Crystal record: PdFePt2Ni4 (Pmmm)

This crystal was modelled from MnFePt2Ni4 (Pmmm; itself made from Ni3Fe by substitution) by replacing Mn by Pd.

LDA: plane-wave DFT (VASP), gave the structure
PET-OMat-S: machine-learned potential, relaxed for itself
r2SCAN: meta-GGA DFT (VASP), relaxed for itself
PBEsol: plane-wave DFT (Quantum ESPRESSO), at the LDA geometry

Computing times, on virtual CPUs of a shared server
Method | k-points | One run
LDA (VASP) | 10×11×5 | not given
PBEsol (Quantum ESPRESSO) | 10×11×5 | 5 min on 12 CPUs
r2SCAN (VASP) | 10×11×5 | not given
PET-OMat-S | n/a | under 1 s on 1 CPU
One run is the wall time to compute the 8-atom cell from scratch, at fixed geometry with those k-points, plus any analysis of its bands, orbitals and charges, which differs between methods.

The density of states is a broadened average over interpolated bands, and can be 20% or more from the value at the Fermi level itself. The spins were started parallel, and another order may lie lower.

The crystal is orthorhombic (Pmmm). Its primitive cell in extended XYZ format, in Å:
8
Lattice="3.6761 0 0 0 3.5597 0 0 0 7.3304" pbc="T T T"
Pd 0 0 3.665
Fe 0 0 0
Ni 0 1.78 5.598
Ni 1.838 1.78 0
Ni 0 1.78 1.733
Ni 1.838 1.78 3.665
Pt 1.838 0 5.567
Pt 1.838 0 1.763

Property | Method and value
Formation energy (eV/atom) | LDA gives −0.078, PET-OMat-S gives −0.115
Spin moment per atom (μB) | LDA gives 0.73, r2SCAN gives 0.93, PBEsol gives 0.80
Volume per atom (Å³) | LDA gives 11.99, PET-OMat-S gives 12.81
Bulk modulus (GPa) | PET-OMat-S gives 175
Density of states at E_F (states/eV per atom) | LDA gives 1.27, r2SCAN gives 0.83, PBEsol gives 1.10

It has no band gap in LDA.

At 0 K, PET-OMat-S finds no imaginary vibration in a supercell of 32 atoms.